Relaxed structures: Hf2PtSe4Te2

Sheets with different numbers of (001) layers were taken from layered Hf2PtSe4Te2, stacked as in the bulk. Indices refer to the conventional cell of the ordered crystal (Cm). Each sheet stands free in vacuum, and its atoms and in-plane lattice relaxed.

Hf2PtSe4Te2 (Cm), relaxed in rVV10 (our DFT code):
{"group": "Cm", "cell": {"a": 19.389, "b": 3.89, "c": 6.318, "beta": 91.49}, "sites": [["Hf", "2a", 0.1697, 0.5, 0.0098], ["Hf", "2a", 0.3462, 0, 0.032], ["Pt", "2a", 0.4932, 0.5, 0.9953], ["Se", "2a", 0.0478, 0.5, 0.2159], ["Se", "2a", 0.2213, 0, 0.2534], ["Se", "2a", 0.3928, 0.5, 0.2842], ["Se", "2a", 0.4455, 0, 0.7599], ["Te", "2a", 0.1012, 0, 0.7216], ["Te", "2a", 0.2824, 0.5, 0.728]]}

A sheet of Hf2PtSe4Te2 (Cm), 1 layer, relaxed in HSE06+D3 (VASP):
9
Lattice="9.732 0.0091 0 -0.7472 3.7307 0 0 0 16.5536" pbc="T T F"
Te 4.922 2.926 6.517
Te 1.936 0.388 6.611
Se 8.382 1.679 6.772
Pt 8.843 3.711 8.222
Hf 6.454 1.293 8.436
Hf 2.853 2.512 8.36
Se 0.47 2.034 9.545
Se 4.139 0.829 9.89
Se 6.924 3.327 9.981

A sheet of Hf2PtSe4Te2 (Cm), 1 layer, relaxed in rVV10 (our DFT code):
9
Lattice="9.8809 0.0002 0 -0.7621 3.8051 0 0 0 16.5536" pbc="T T F"
Te 5.003 2.981 6.487
Te 1.986 0.398 6.567
Se 8.479 1.698 6.729
Pt 8.971 3.776 8.218
Hf 2.9 2.56 8.354
Hf 6.554 1.313 8.458
Se 0.497 2.078 9.582
Se 4.195 0.84 9.91
Se 7.009 3.383 10.028

A sheet of Hf2PtSe4Te2 (Cm), 1 layer, relaxed in r2SCAN+D3(BJ) (our DFT code):
9
Lattice="9.7906 0.0095 0 -0.7516 3.7525 0 0 0 16.5536" pbc="T T F"
Te 4.955 2.944 6.52
Te 1.955 0.392 6.589
Se 8.427 1.688 6.784
Pt 8.913 3.737 8.223
Hf 6.474 1.297 8.446
Hf 2.848 2.522 8.352
Se 0.485 2.049 9.565
Se 4.161 0.833 9.877
Se 6.975 3.348 9.978

A sheet of Hf2PtSe4Te2 (Cm), 2 layers, relaxed in HSE06+D3 (VASP):
18
Lattice="9.7185 0.0067 0 -0.7471 3.7301 0 0 0 22.8732" pbc="T T F"
Te 1.921 0.385 6.523
Te 4.923 2.926 6.453
Se 8.368 1.676 6.71
Pt 8.83 3.709 8.16
Hf 2.829 2.506 8.271
Hf 6.443 1.291 8.373
Se 0.466 2.033 9.488
Se 4.116 0.825 9.798
Se 6.916 3.325 9.924
Te 4.78 2.897 12.928
Te 1.778 0.356 12.983
Se 8.223 1.647 13.162
Pt 8.68 3.678 14.61
Hf 2.694 2.48 14.74
Hf 6.305 1.263 14.834
Se 0.321 2.004 15.932
Se 3.975 0.796 16.273
Se 6.774 3.297 16.383

A sheet of Hf2PtSe4Te2 (Cm), 2 layers, relaxed in rVV10 (our DFT code):
18
Lattice="9.8833 -0.0012 0 -0.7629 3.8087 0 0 0 22.8732" pbc="T T F"
Te 1.97 0.395 6.521
Te 5.014 2.985 6.482
Se 8.488 1.7 6.727
Pt 8.983 3.78 8.217
Hf 2.86 2.554 8.311
Hf 6.553 1.313 8.439
Se 0.492 2.079 9.604
Se 4.173 0.836 9.859
Se 7.019 3.387 10.024
Te 1.827 0.366 12.87
Te 4.866 2.955 12.862
Se 8.338 1.67 13.063
Pt 8.823 3.748 14.549
Hf 2.735 2.529 14.683
Hf 6.418 1.285 14.803
Se 0.344 2.05 15.916
Se 4.032 0.808 16.235
Se 6.875 3.358 16.377

A sheet of Hf2PtSe4Te2 (Cm), 2 layers, relaxed in r2SCAN+D3(BJ) (our DFT code):
18
Lattice="9.7736 0.006 0 -0.7516 3.7526 0 0 0 22.8732" pbc="T T F"
Te 1.947 0.39 6.539
Te 4.967 2.946 6.507
Se 8.423 1.687 6.775
Pt 8.913 3.737 8.212
Hf 2.82 2.516 8.306
Hf 6.469 1.296 8.431
Se 0.49 2.05 9.57
Se 4.14 0.829 9.825
Se 6.978 3.349 9.971
Te 1.785 0.358 12.907
Te 4.803 2.914 12.89
Se 8.256 1.654 13.122
Pt 8.736 3.701 14.561
Hf 2.676 2.488 14.682
Hf 6.317 1.265 14.798
Se 0.324 2.017 15.903
Se 3.983 0.798 16.21
Se 6.813 3.316 16.335
